Crystal record: Cs4TlSb3 (Pmm2)

Cs4TlSb3 was built from Cs4TlBi3 (Pmm2) by replacing Bi by Sb.

Structure relaxed by r2SCAN in the program VASP. Relaxed separately: PBEsol (VASP) and the machine-learned potential PET-MAD-S 1.6.

Computing times, on virtual CPUs of a shared Intel Xeon server
Method | k-points | One run
r2SCAN (VASP) | 8×7×3 | not given
r2SCAN (GPAW) | 8×7×3 | 6.8 min on 8 CPUs
PBEsol (VASP) | 8×7×3 | not given
HSE06 (VASP) | 5×4×2 | not given
PET-MAD-S 1.6 | n/a | under 1 s on 1 CPU
One run is the wall time to compute the 8-atom cell from scratch, at fixed geometry with those k-points, plus any analysis of its bands, orbitals and charges, which differs between methods.

Property | r2SCAN | PBEsol | PET-MAD-S 1.6
Formation energy (eV/atom) | −0.517 | −0.381 | −0.544
Volume per atom (Å³) | 49.12 | 46.64 | 48.19
Bulk modulus (GPa) | n/a | n/a | 13

It has no band gap in r2SCAN.

At 0 K, PET-MAD-S 1.6 finds no imaginary vibration in a supercell of 32 atoms.

Orthorhombic, Pmm2 (No. 25), with a = 4.688 Å, b = 6.007 Å, c = 13.952 Å
Cs 1a (0, 0, 0.0018), 1b (0, 1/2, 0.4761), 1c (1/2, 0, 0.2688), 1d (1/2, 1/2, 0.7751)
Tl 1a (0, 0, 0.6980)
Sb 1b (0, 1/2, 0.1906), 1c (1/2, 0, 0.5654), 1d (1/2, 1/2, 0.0671)